Relaxed structures: TaMoSe3Te

In TaMoSe3Te, one Ta atom in 4 was replaced by V or Nb. All runs used one cell of 24 atoms, in which the atoms and the lattice relaxed.

TaMoSe3Te (P3m1), relaxed in PBE+D3(BJ) (VASP):
{"group": "P3m1", "cell": {"a": 3.408, "c": 12.843}, "sites": [["Mo", "1c", "2/3", "1/3", 0.7394], ["Se", "1b", "1/3", "2/3", 0.6146], ["Se", "1c", "2/3", "1/3", 0.1224], ["Se", "1c", "2/3", "1/3", 0.3849], ["Ta", "1b", "1/3", "2/3", 0.2536], ["Te", "1b", "1/3", "2/3", 0.8852]]}

TaMoSe3Te (P3m1), relaxed in r2SCAN+rVV10 (VASP):
{"group": "P3m1", "cell": {"a": 3.443, "c": 13.277}, "sites": [["Mo", "1b", "1/3", "2/3", 0.7389], ["Se", "1b", "1/3", "2/3", 0.129], ["Se", "1b", "1/3", "2/3", 0.3801], ["Se", "1c", "2/3", "1/3", 0.619], ["Ta", "1c", "2/3", "1/3", 0.2547], ["Te", "1c", "2/3", "1/3", 0.8784]]}

V substituting for Ta in TaMoSe3Te (P3m1), 1 in 4, spin-polarized, relaxed in PBE+D3(BJ) (VASP):
{"group": "P3m1", "cell": {"a": 6.795, "c": 12.803}, "sites": [["Mo", "1b", "1/3", "2/3", 0.2609], ["Mo", "3d", 0.3336, 0.1668, 0.261], ["Se", "1a", 0, 0, 0.3862], ["Se", "1b", "1/3", "2/3", 0.6164], ["Se", "1b", "1/3", "2/3", 0.8755], ["Se", "3d", 0.0002, 0.5001, 0.3865], ["Se", "3d", 0.3253, 0.1627, 0.6162], ["Se", "3d", 0.3259, 0.1629, 0.8761], ["Ta", "3d", 0.5031, 0.0063, 0.7459], ["Te", "1a", 0, 0, 0.1147], ["Te", "3d", 0.5001, 0.0001, 0.1142], ["V", "1a", 0, 0, 0.7465]]}

Nb substituting for Ta in TaMoSe3Te (P3m1), 1 in 4, relaxed in PBE+D3(BJ) (VASP):
{"group": "P3m1", "cell": {"a": 6.821, "c": 12.813}, "sites": [["Mo", "1b", "1/3", "2/3", 0.2607], ["Mo", "3d", 0.3338, 0.1669, 0.2607], ["Nb", "1a", 0, 0, 0.7465], ["Se", "1a", 0, 0, 0.3854], ["Se", "1b", "1/3", "2/3", 0.6185], ["Se", "1b", "1/3", "2/3", 0.874], ["Se", "3d", 0.0003, 0.5001, 0.3857], ["Se", "3d", 0.3321, 0.1661, 0.6138], ["Se", "3d", 0.3324, 0.1662, 0.8789], ["Ta", "3d", 0.505, 0.01, 0.7464], ["Te", "1a", 0, 0, 0.1149], ["Te", "3d", 0.0002, 0.5001, 0.1145]]}

Nb substituting for Ta in TaMoSe3Te (P3m1), 1 in 4, relaxed in r2SCAN+rVV10 (VASP):
{"group": "P3m1", "cell": {"a": 6.895, "c": 13.248}, "sites": [["Mo", "1b", "1/3", "2/3", 0.2613], ["Mo", "3d", 0.3337, 0.1668, 0.2613], ["Nb", "1a", 0, 0, 0.7453], ["Se", "1a", 0, 0, 0.3811], ["Se", "1b", "1/3", "2/3", 0.6247], ["Se", "1b", "1/3", "2/3", 0.8659], ["Se", "3d", 0.0002, 0.5001, 0.3813], ["Se", "3d", 0.3314, 0.1657, 0.618], ["Se", "3d", 0.3316, 0.1658, 0.8726], ["Ta", "3d", 0.5079, 0.0157, 0.7452], ["Te", "1a", 0, 0, 0.1219], ["Te", "3d", 0.0002, 0.5001, 0.1215]]}
